Relaxed structures: Ta2O5

One point defect at a time was put into Ta2O5: O vacancy (site 2 of 3); Ta vacancy; Ta interstitial. The perfect cell has 28 atoms. Its lattice was held, and the atoms relaxed.

A neutral O vacancy (site 2 of 3) in Ta2O5 (Cmmm), 28-atom cell, relaxed in r2SCAN (VASP):
27
Lattice="0 -7.7307 0 -1.872 3.8654 6.5422 -7.6915 -3.8654 0.06" pbc="T T T"
O -4.78 -7.731 0.845
O -0.959 0 0.842
O -4.803 -3.865 0.864
O -0.959 -3.865 0.895
O -6.707 -9.663 1.338
O -6.707 -5.799 1.338
O -2.873 -5.801 1.344
O -2.873 -1.93 1.344
Ta -6.724 -7.731 1.401
Ta -2.873 -7.731 1.359
Ta -6.713 -3.865 1.416
Ta -2.89 -3.865 1.406
O -6.719 -7.731 3.308
O -6.626 -3.865 3.309
O -2.997 -3.865 3.306
O -2.823 0 3.304
O -6.577 -5.787 5.248
Ta -6.675 -3.865 5.23
Ta -2.868 -3.865 5.215
O -6.577 -1.944 5.248
Ta -6.682 0 5.217
Ta -2.858 0 5.187
O -2.943 -1.944 5.266
O -2.943 1.944 5.266
O -8.602 -7.731 5.73
O -8.613 -3.865 5.747
O -4.763 0 5.739

A neutral Ta interstitial in Ta2O5 (Cmmm), 28-atom cell, relaxed in r2SCAN (VASP):
29
Lattice="0 -7.7307 0 -1.872 3.8654 6.5422 -7.6915 -3.8654 0.06" pbc="T T T"
O -0.904 -3.864 0.715
O -4.865 -7.662 0.909
O -4.776 -3.797 0.859
O -0.972 0.118 0.87
Ta -2.957 -7.688 1.239
Ta -2.832 -3.671 1.338
O -6.819 -5.748 1.416
O -6.724 -9.66 1.529
Ta -6.7 -7.714 1.459
O -2.889 -5.708 1.547
O -2.828 -1.805 1.633
Ta -6.696 -3.854 1.696
O -6.61 -7.627 3.329
Ta -3.816 -5.327 3.31
O -5.422 -4.241 3.288
O -2.407 -3.893 3.318
O -3.37 0.341 3.289
Ta -6.744 -3.837 4.837
O -2.963 -1.865 4.998
O -6.666 -1.926 5.057
O -2.984 2.024 5.131
O -6.715 -5.743 5.179
Ta -2.822 -0.001 5.174
Ta -2.771 -3.714 5.34
Ta -6.713 0.029 5.275
O -8.63 -3.815 5.563
O -8.573 -7.722 5.804
O -4.813 -3.795 5.806
O -4.766 0.069 5.808

A neutral Ta interstitial in Ta2O5 (Cmmm), 28-atom cell, relaxed in PBEsol (VASP):
29
Lattice="0 -7.7308 0 -1.872 3.8654 6.5232 -7.6908 -3.8654 0.0599" pbc="T T T"
O -0.899 -3.842 0.656
O -4.803 -7.686 0.784
O -0.942 0.113 0.814
O -4.749 -3.843 0.862
Ta -2.807 -3.677 1.285
Ta -6.69 -7.733 1.384
Ta -2.868 -7.674 1.397
O -6.742 -5.776 1.427
O -6.684 -9.668 1.548
Ta -6.671 -3.864 1.547
O -2.876 -5.684 1.605
O -2.814 -1.817 1.616
O -6.747 -7.654 3.298
Ta -3.948 -5.266 3.286
O -5.578 -4.168 3.323
O -2.498 -3.862 3.278
O -3.71 0.38 3.266
O -2.891 -1.841 4.914
O -2.949 2.039 5.003
Ta -6.671 -3.873 5.113
O -6.664 -1.948 5.05
Ta -2.777 0.028 5.072
O -6.647 -5.786 5.201
Ta -6.689 -0.017 5.2
Ta -2.782 -3.69 5.291
O -8.595 -3.843 5.739
O -4.744 0.037 5.746
O -8.557 -7.715 5.874
O -4.745 -3.768 5.861
